Orthorhombic CsInBrF2 from first principles

This crystal was built from CsTlClF2 (Imm2; itself made from CsTlF3 by substitution) by replacing Cl by Br, then replacing Tl by In.

Structure relaxed by PBE in our DFT code. Also run on that structure: the hybrid HSE06@PBE (GPAW). Relaxed separately: the machine-learned potential PET-MAD-S 1.6.

Computing times, on virtual CPUs of a shared Intel Xeon (Granite Rapids) server
Method | k-points | One run
PBE (our DFT code) | 4×4×4 | 62 s on 1 CPU
r2SCAN (our DFT code) | 4×4×4 | 4.5 min on 2 CPUs
HSE06@PBE (GPAW) | 3×3×3 | not given
PET-MAD-S 1.6 | n/a | under 1 s on 1 CPU
One run is the wall time to compute the 10-atom cell from scratch, at fixed geometry with those k-points, plus any analysis of its bands, orbitals and charges, which differs between methods.

A machine-learned potential finds that this structure, once disturbed, distorts and gains at least 16 meV per atom. The HSE06@PBE k-mesh misses a band edge, which was reached by a step of 0.38 eV along the PBE bands. The formation energy's elemental references include the Br2 molecule.

data_CsInBrF2
_symmetry_space_group_name_H-M 'Imm2'
_symmetry_Int_Tables_number 44
_cell_length_a 7.978
_cell_length_b 9.468
_cell_length_c 7.487
_cell_angle_alpha 90
_cell_angle_beta 90
_cell_angle_gamma 90
loop_
_atom_site_label
_atom_site_fract_x
_atom_site_fract_y
_atom_site_fract_z
F1 0.1837 0 0.2403
F2 0 0.2233 0.0348
Br1 0.2381 0 0.7729
Cs1 0 0.23 0.4624
In1 0.5 0 0.4433
In2 0 0 0.0361

Property | Method and value
Band gap (eV) | PBE gives 2.94, HSE06@PBE gives 3.86
Formation energy (eV/atom) | PBE gives −2.073, PET-MAD-S 1.6 gives −2.308
Volume per atom (Å³) | PBE gives 28.28, PET-MAD-S 1.6 gives 26.55
Harmonic-mean hole mass (m_e) | PBE gives 1.30
Mean electronic permittivity | PBE gives 3.10
Highest TO phonon at Γ (cm⁻¹) | PBE gives 392, PET-MAD-S 1.6 gives 430

In PBE the gap is indirect; the valence edge is mainly In s, Br p and F p.

At 0 K, PBE finds it unstable, with imaginary vibration at the zone centre (down to 27i cm⁻¹).